Relaxed structures: VMoS5

In VMoS5, every V atom was replaced by Ru or Hf. Each began in the structure of VMoS5, and the atoms and the lattice relaxed within its symmetry.

HfMoS5 (I4mm), unstable to distortion according to a learned potential, relaxed in PBE (Quantum ESPRESSO):
{"group": "I4mm", "cell": {"a": 6.48, "c": 11.698}, "sites": [["Hf", "2a", 0, 0, 0.8059], ["Mo", "2a", 0, 0, 0.1997], ["S", "2a", 0, 0, 0.0095], ["S", "8c", 0.2448, 0.2448, 0.2462]]}

HfMoS5 (I4mm), held on the lattice of VMoS5, relaxed in PBE (Quantum ESPRESSO):
{"group": "I4mm", "cell": {"a": 6.244, "c": 10.948}, "sites": [["Hf", "2a", 0, 0, 0.8014], ["Mo", "2a", 0, 0, 0.2035], ["S", "2a", 0, 0, 0.0081], ["S", "8c", 0.2457, 0.2457, 0.2468]]}
